Relaxed structures: Cd2STe

Biaxial strain was applied to Cd2STe in the (001) plane. Positive strain is tensile. The atoms and the rest of the lattice relaxed, so that the only stress is the imposed one.

Cd2STe (P-4m2), relaxed in PBE+D3(BJ) (VASP):
{"group": "P-4m2", "cell": {"a": 4.388, "c": 6.151}, "sites": [["Cd", "2g", 0, 0.5, 0.22], ["S", "1b", 0.5, 0.5, 0], ["Te", "1d", 0, 0, 0.5]]}

Cd2STe (P-4m2), relaxed in PBE (CP2K):
{"group": "P-4m2", "cell": {"a": 4.464, "c": 6.295}, "sites": [["Cd", "2g", 0, 0.5, 0.2211], ["S", "1b", 0.5, 0.5, 0], ["Te", "1d", 0, 0, 0.5]]}

Cd2STe (P-4m2), -0.75% biaxial strain in the (001) plane, relaxed in PBEsol (Quantum ESPRESSO):
{"group": "P-4m2", "cell": {"a": 4.337, "c": 6.206}, "sites": [["Cd", "2g", 0, 0.5, 0.22], ["S", "1b", 0.5, 0.5, 0], ["Te", "1d", 0, 0, 0.5]]}

Cd2STe (P-4m2), -0.75% biaxial strain in the (001) plane, relaxed in PBE+D3(BJ) (VASP):
{"group": "P-4m2", "cell": {"a": 4.355, "c": 6.221}, "sites": [["Cd", "2g", 0, 0.5, 0.2204], ["S", "1b", 0.5, 0.5, 0], ["Te", "1d", 0, 0, 0.5]]}

Cd2STe (P-4m2), -0.75% biaxial strain in the (001) plane, relaxed in PBE (CP2K):
{"group": "P-4m2", "cell": {"a": 4.431, "c": 6.358}, "sites": [["Cd", "2g", 0, 0.5, 0.2213], ["S", "1b", 0.5, 0.5, 0], ["Te", "1d", 0, 0, 0.5]]}

Cd2STe (P-4m2), +0.75% biaxial strain in the (001) plane, relaxed in PBEsol (Quantum ESPRESSO):
{"group": "P-4m2", "cell": {"a": 4.402, "c": 6.073}, "sites": [["Cd", "2g", 0, 0.5, 0.2193], ["S", "1b", 0.5, 0.5, 0], ["Te", "1d", 0, 0, 0.5]]}

Cd2STe (P-4m2), +0.75% biaxial strain in the (001) plane, relaxed in PBE+D3(BJ) (VASP):
{"group": "P-4m2", "cell": {"a": 4.421, "c": 6.083}, "sites": [["Cd", "2g", 0, 0.5, 0.2196], ["S", "1b", 0.5, 0.5, 0], ["Te", "1d", 0, 0, 0.5]]}

Cd2STe (P-4m2), +0.75% biaxial strain in the (001) plane, relaxed in PBE (CP2K):
{"group": "P-4m2", "cell": {"a": 4.498, "c": 6.23}, "sites": [["Cd", "2g", 0, 0.5, 0.2207], ["S", "1b", 0.5, 0.5, 0], ["Te", "1d", 0, 0, 0.5]]}

Cd2STe (P-4m2), +1.5% biaxial strain in the (001) plane, relaxed in PBEsol (Quantum ESPRESSO):
{"group": "P-4m2", "cell": {"a": 4.435, "c": 6.006}, "sites": [["Cd", "2g", 0, 0.5, 0.2188], ["S", "1b", 0.5, 0.5, 0], ["Te", "1d", 0, 0, 0.5]]}

Cd2STe (P-4m2), +1.5% biaxial strain in the (001) plane, relaxed in PBE+D3(BJ) (VASP):
{"group": "P-4m2", "cell": {"a": 4.453, "c": 6.012}, "sites": [["Cd", "2g", 0, 0.5, 0.2191], ["S", "1b", 0.5, 0.5, 0], ["Te", "1d", 0, 0, 0.5]]}

Cd2STe (P-4m2), +1.5% biaxial strain in the (001) plane, relaxed in PBE (CP2K):
{"group": "P-4m2", "cell": {"a": 4.531, "c": 6.164}, "sites": [["Cd", "2g", 0, 0.5, 0.2203], ["S", "1b", 0.5, 0.5, 0], ["Te", "1d", 0, 0, 0.5]]}

Cd2STe (P-4m2), +1.5% biaxial strain in the (001) plane, other dimensions held, relaxed in PBEsol (Quantum ESPRESSO):
{"group": "P-4m2", "cell": {"a": 4.435, "c": 6.141}, "sites": [["Cd", "2g", 0, 0.5, 0.2199], ["S", "1b", 0.5, 0.5, 0], ["Te", "1d", 0, 0, 0.5]]}

Cd2STe (P-4m2), +1.5% biaxial strain in the (001) plane, other dimensions held, relaxed in PBE+D3(BJ) (VASP):
{"group": "P-4m2", "cell": {"a": 4.453, "c": 6.152}, "sites": [["Cd", "2g", 0, 0.5, 0.2202], ["S", "1b", 0.5, 0.5, 0], ["Te", "1d", 0, 0, 0.5]]}

Cd2STe (P-4m2), +1.5% biaxial strain in the (001) plane, other dimensions held, relaxed in PBE (CP2K):
{"group": "P-4m2", "cell": {"a": 4.531, "c": 6.296}, "sites": [["Cd", "2g", 0, 0.5, 0.2213], ["S", "1b", 0.5, 0.5, 0], ["Te", "1d", 0, 0, 0.5]]}
